Relaxed structures: PtCu2Al2

Films of PtCu2Al2 with (001) faces were cut to different thicknesses. Each has the bulk's composition, and bare surfaces. Indices refer to the conventional cell of the ordered crystal (C2/m). On the tetragonal axes of the simpler crystal in which Al and Cu aren't told apart, (001) is of the type {110}. The in-plane lattice was held at the bulk's, and all atoms relaxed.

PtCu2Al2 (C2/m), relaxed in r2SCAN:
{"group": "C2/m", "cell": {"a": 7.98, "b": 3.79, "c": 5.79, "beta": 130.58}, "sites": [["Al", "4i", 0.0913, 0.5, 0.7969], ["Cu", "4i", 0.194, 0, 0.5976], ["Pt", "2a", 0, 0, 0]]}

The (001) surface of PtCu2Al2 (C2/m), 4.5 Å film, relaxed in PBE:
5
Lattice="3.8139 0 0 -1.907 4.0328 0 0 0 16.5863" pbc="T T F"
Cu 1.907 3.139 6.787
Al 0 1.64 7.294
Pt 1.907 0.148 8.293
Al 1.907 2.69 9.292
Cu 0 1.19 9.799

The (001) surface of PtCu2Al2 (C2/m), 4.5 Å film, relaxed in r2SCAN:
5
Lattice="3.79 0 0 -1.895 3.9901 0 0 0 16.5863" pbc="T T F"
Cu 1.895 3.111 6.81
Al 0 1.629 7.317
Pt 1.895 0.147 8.293
Al 1.895 2.655 9.269
Cu 0 1.173 9.776

The (001) surface of PtCu2Al2 (C2/m), 8.9 Å film, relaxed in PBE:
10
Lattice="3.8139 0 0 -1.907 4.0328 0 0 0 21.0403" pbc="T T F"
Cu 1.907 3.133 6.82
Al 0 1.666 7.384
Pt 1.907 0.249 8.186
Al 1.907 2.672 9.263
Cu 0 1.055 10.1
Cu 0 3.423 10.941
Al 1.907 1.806 11.778
Pt 0 0.196 12.854
Al 0 2.812 13.657
Cu 1.907 1.345 14.22

The (001) surface of PtCu2Al2 (C2/m), 8.9 Å film, relaxed in r2SCAN:
10
Lattice="3.79 0 0 -1.895 3.9901 0 0 0 21.0403" pbc="T T F"
Cu 1.895 3.085 6.873
Al 0 1.64 7.44
Pt 1.895 0.237 8.21
Al 1.895 2.637 9.277
Cu 0 1.037 10.114
Cu 0 3.394 10.926
Al 1.895 1.794 11.763
Pt 0 0.204 12.83
Al 0 2.791 13.6
Cu 1.895 1.346 14.168

The (001) surface of PtCu2Al2 (C2/m), 13.4 Å film, relaxed in PBE:
15
Lattice="3.8139 0 0 -1.907 4.0328 0 0 0 25.4942" pbc="T T F"
Cu 1.907 3.174 6.836
Al 0 1.715 7.403
Pt 1.907 0.301 8.161
Al 1.907 2.708 9.288
Cu 0 1.082 10.084
Cu 0 3.452 10.932
Al 1.907 1.827 11.842
Pt 0 0.297 12.747
Al 0 2.799 13.652
Cu 1.907 1.174 14.562
Cu 1.907 3.544 15.41
Al 0 1.918 16.206
Pt 1.907 0.292 17.333
Al 1.907 2.912 18.092
Cu 0 1.453 18.659

The (001) surface of PtCu2Al2 (C2/m), 13.4 Å film, relaxed in r2SCAN:
15
Lattice="3.79 0 0 -1.895 3.9901 0 0 0 25.4942" pbc="T T F"
Cu 1.895 3.114 6.911
Al 0 1.678 7.48
Pt 1.895 0.278 8.211
Al 1.895 2.663 9.328
Cu 0 1.053 10.121
Cu 0 3.405 10.952
Al 1.895 1.803 11.855
Pt 0 0.294 12.747
Al 0 2.775 13.639
Cu 1.895 1.172 14.542
Cu 1.895 3.524 15.374
Al 0 1.915 16.166
Pt 1.895 0.309 17.284
Al 1.895 2.9 18.014
Cu 0 1.463 18.583

The (001) surface of PtCu2Al2 (C2/m), 17.8 Å film, relaxed in PBE:
20
Lattice="3.8139 0 0 -1.907 4.0328 0 0 0 29.9482" pbc="T T F"
Cu 1.907 3.16 6.835
Al 0 1.696 7.398
Pt 1.907 0.282 8.166
Al 1.907 2.692 9.288
Cu 0 1.064 10.086
Cu 0 3.437 10.932
Al 1.907 1.821 11.849
Pt 0 0.294 12.734
Al 0 2.807 13.667
Cu 1.907 1.196 14.541
Cu 1.907 3.578 15.407
Al 0 1.967 16.281
Pt 1.907 0.448 17.214
Al 1.907 2.954 18.099
Cu 0 1.337 19.016
Cu 0 3.71 19.862
Al 1.907 2.083 20.66
Pt 0 0.46 21.782
Al 0 3.079 22.55
Cu 1.907 1.615 23.113

The (001) surface of PtCu2Al2 (C2/m), 17.8 Å film, relaxed in r2SCAN:
20
Lattice="3.79 0 0 -1.895 3.9901 0 0 0 29.9482" pbc="T T F"
Cu 1.895 3.093 6.939
Al 0 1.651 7.506
Pt 1.895 0.249 8.247
Al 1.895 2.638 9.357
Cu 0 1.029 10.149
Cu 0 3.382 10.98
Al 1.895 1.787 11.891
Pt 0 0.281 12.763
Al 0 2.772 13.68
Cu 1.895 1.183 14.547
Cu 1.895 3.542 15.402
Al 0 1.952 16.269
Pt 1.895 0.453 17.185
Al 1.895 2.937 18.058
Cu 0 1.342 18.968
Cu 0 3.695 19.799
Al 1.895 2.086 20.592
Pt 0 0.485 21.701
Al 0 3.073 22.442
Cu 1.895 1.631 23.009
